Relaxed structures: PbGeF2I2

In PbGeF2I2, every Pb atom was replaced by Sr, Sn or Ba. Each began in the structure of PbGeF2I2, and the atoms and the lattice relaxed within its symmetry.

BaGeF2I2 (R-3m), held on the lattice of PbGeF2I2, relaxed in rev-vdW-DF2 (VASP):
{"group": "R-3m", "cell": {"a": 4.012, "c": 33.132}, "sites": [["Ba", "3b", 0, 0, 0.5], ["F", "6c", 0, 0, 0.3132], ["Ge", "3a", 0, 0, 0], ["I", "6c", 0, 0, 0.0958]]}
